Relaxed structures: ZrCuGeAs

The amount of Si in ZrCuGeAs was varied, by putting it in place of one Ge atom in cells of 32 and 16 atoms. In each cell the atoms and the lattice relaxed.

ZrCuGeAs (P4/nmm), relaxed in r2SCAN+D3(BJ):
{"group": "P4/nmm", "origin": 2, "cell": {"a": 3.692, "c": 9.588}, "sites": [["As", "2c", 0.25, 0.25, 0.1741], ["Cu", "2a", 0.25, 0.75, 0], ["Ge", "2b", 0.25, 0.75, 0.5], ["Zr", "2c", 0.25, 0.25, 0.7271]]}

Si substituting for Ge in ZrCuGeAs (P4/nmm), 12.5% Si, relaxed in r2SCAN:
{"group": "I-4m2", "cell": {"a": 7.414, "c": 19.312}, "sites": [["As", "8i", 0, 0.2502, 0.8369], ["As", "8i", 0, 0.2503, 0.3372], ["Cu", "2c", 0, 0.5, 0.25], ["Cu", "2d", 0, 0.5, 0.75], ["Cu", "4e", 0, 0, 0.2502], ["Cu", "8h", 0.2499, 0.2501, 0.25], ["Ge", "2b", 0, 0, 0.5], ["Ge", "4f", 0, 0.5, 0.5001], ["Ge", "8g", 0.2468, 0.2468, 0], ["Si", "2a", 0, 0, 0], ["Zr", "8i", 0, 0.2481, 0.1128], ["Zr", "8i", 0, 0.2498, 0.6131]]}

Si substituting for Ge in ZrCuGeAs (P4/nmm), 12.5% Si, relaxed in PBEsol:
{"group": "I-4m2", "cell": {"a": 7.387, "c": 18.898}, "sites": [["As", "8i", 0, 0.2503, 0.8381], ["As", "8i", 0, 0.2504, 0.3383], ["Cu", "2c", 0, 0.5, 0.25], ["Cu", "2d", 0, 0.5, 0.75], ["Cu", "4e", 0, 0, 0.2502], ["Cu", "8h", 0.2499, 0.2501, 0.25], ["Ge", "2b", 0, 0, 0.5], ["Ge", "4f", 0, 0.5, 0.5], ["Ge", "8g", 0.2469, 0.2469, 0], ["Si", "2a", 0, 0, 0], ["Zr", "8i", 0, 0.2482, 0.1145], ["Zr", "8i", 0, 0.2498, 0.6147]]}

Si substituting for Ge in ZrCuGeAs (P4/nmm), 12.5% Si, relaxed in r2SCAN+D3(BJ):
{"group": "I-4m2", "cell": {"a": 7.373, "c": 19.158}, "sites": [["As", "8i", 0, 0.2502, 0.8371], ["As", "8i", 0, 0.2503, 0.3374], ["Cu", "2c", 0, 0.5, 0.25], ["Cu", "2d", 0, 0.5, 0.75], ["Cu", "4e", 0, 0, 0.2502], ["Cu", "8h", 0.2499, 0.2501, 0.25], ["Ge", "2b", 0, 0, 0.5], ["Ge", "4f", 0, 0.5, 0.5001], ["Ge", "8g", 0.2468, 0.2468, 0], ["Si", "2a", 0, 0, 0], ["Zr", "8i", 0, 0.2482, 0.1132], ["Zr", "8i", 0, 0.2498, 0.6134]]}

Si substituting for Ge in ZrCuGeAs (P4/nmm), 12.5% Si, relaxed in HSE06:
{"group": "I-4m2", "cell": {"a": 7.409, "c": 19.269}, "sites": [["As", "8i", 0, 0.2502, 0.8386], ["As", "8i", 0, 0.2503, 0.3389], ["Cu", "2c", 0, 0.5, 0.25], ["Cu", "2d", 0, 0.5, 0.75], ["Cu", "4e", 0, 0, 0.2502], ["Cu", "8h", 0.2499, 0.2501, 0.25], ["Ge", "2b", 0, 0, 0.5], ["Ge", "4f", 0, 0.5, 0.5001], ["Ge", "8g", 0.2469, 0.2469, 0], ["Si", "2a", 0, 0, 0], ["Zr", "8i", 0, 0.2481, 0.1127], ["Zr", "8i", 0, 0.2498, 0.613]]}

Si substituting for Ge in ZrCuGeAs (P4/nmm), 25% Si, relaxed in r2SCAN:
{"group": "I-42m", "cell": {"a": 5.224, "c": 19.388}, "sites": [["As", "8i", 0.2492, 0.2492, 0.8372], ["Cu", "4d", 0, 0.5, 0.25], ["Cu", "4e", 0, 0, 0.2502], ["Ge", "2a", 0, 0, 0], ["Ge", "4c", 0, 0.5, 0], ["Si", "2b", 0, 0, 0.5], ["Zr", "8i", 0.2479, 0.2479, 0.6124]]}

Si substituting for Ge in ZrCuGeAs (P4/nmm), 25% Si, relaxed in PBEsol:
{"group": "I-42m", "cell": {"a": 5.204, "c": 18.983}, "sites": [["As", "8i", 0.2491, 0.2491, 0.8384], ["Cu", "4d", 0, 0.5, 0.25], ["Cu", "4e", 0, 0, 0.2502], ["Ge", "2a", 0, 0, 0], ["Ge", "4c", 0, 0.5, 0], ["Si", "2b", 0, 0, 0.5], ["Zr", "8i", 0.2479, 0.2479, 0.6139]]}

Si substituting for Ge in ZrCuGeAs (P4/nmm), 25% Si, relaxed in r2SCAN+D3(BJ):
{"group": "I-42m", "cell": {"a": 5.196, "c": 19.227}, "sites": [["As", "8i", 0.2492, 0.2492, 0.8374], ["Cu", "4d", 0, 0.5, 0.25], ["Cu", "4e", 0, 0, 0.2502], ["Ge", "2a", 0, 0, 0], ["Ge", "4c", 0, 0.5, 0], ["Si", "2b", 0, 0, 0.5], ["Zr", "8i", 0.2479, 0.2479, 0.6127]]}

Si substituting for Ge in ZrCuGeAs (P4/nmm), 25% Si, relaxed in HSE06:
{"group": "I-42m", "cell": {"a": 5.219, "c": 19.359}, "sites": [["As", "8i", 0.2492, 0.2492, 0.8388], ["Cu", "4d", 0, 0.5, 0.25], ["Cu", "4e", 0, 0, 0.2502], ["Ge", "2a", 0, 0, 0], ["Ge", "4c", 0, 0.5, 0], ["Si", "2b", 0, 0, 0.5], ["Zr", "8i", 0.2479, 0.2479, 0.6122]]}
